Orthorhombic MnFe2Pt3Ni6 from first principles

The starting structure is that of Ni3Fe (Pm-3m), with 1/3 of the Ni replaced by Pt and 1/3 of the Fe replaced by Mn in one ordered arrangement.

We optimised the atoms and lattice with plane-wave PBEsol in our DFT code, keeping the symmetry. For comparison we relaxed it with the machine-learned potential PET-OMat-S and SCAN (VASP).

Computing times, on virtual CPUs of a shared Intel Xeon (Granite Rapids) server
Method | k-points | One run
PBEsol (our DFT code) | 8×8×3 | 94 s on 12 CPUs
SCAN (VASP) | 8×8×3 | not given
PET-OMat-S | n/a | under 1 s on 1 CPU
One run is the wall time to compute the 12-atom cell from scratch, at fixed geometry with those k-points, plus any analysis of its bands, orbitals and charges, which differs between methods.

The density of states is a broadened average over interpolated bands, and can be 20% or more from the value at the Fermi level itself. The formation energy's elemental references include antiferromagnetic fcc Mn. Bulk MnFe2Pt3Ni6 was computed with parallel spins. At its relaxed geometry under PBEsol, the lower of two antiparallel starts ends about 15 meV per magnetic atom higher, and no other order was tried. The k-mesh alone can make changes of about 3% in the density of states, so its trend here is hardly resolved.

{"space_group": "Pmm2 (No. 25)", "abc_angstrom": [3.633, 3.636, 10.927], "angles": [90, 90, 90], "sites": [["Mn", "1a", 0, 0, 0.6667], ["Fe", "1a", 0, 0, 0.0002], ["Fe", "1a", 0, 0, 0.3332], ["Ni", "1c", 0.5, 0, 0.1664], ["Ni", "1d", 0.5, 0.5, 0.001], ["Ni", "1c", 0.5, 0, 0.4962], ["Ni", "1d", 0.5, 0.5, 0.3321], ["Ni", "1b", 0, 0.5, 0.8375], ["Ni", "1d", 0.5, 0.5, 0.6668], ["Pt", "1b", 0, 0.5, 0.1666], ["Pt", "1b", 0, 0.5, 0.4977], ["Pt", "1c", 0.5, 0, 0.8356]]}

At 0 K, PET-OMat-S finds no imaginary vibration in a supercell of 48 atoms.

Formation energy (eV/atom): PBEsol gives −0.173, PET-OMat-S gives −0.200
Bulk modulus (GPa): PET-OMat-S gives 153
Density of states within 0.4 eV of E_F (states/eV per atom): PBEsol gives 0.85, SCAN gives 0.51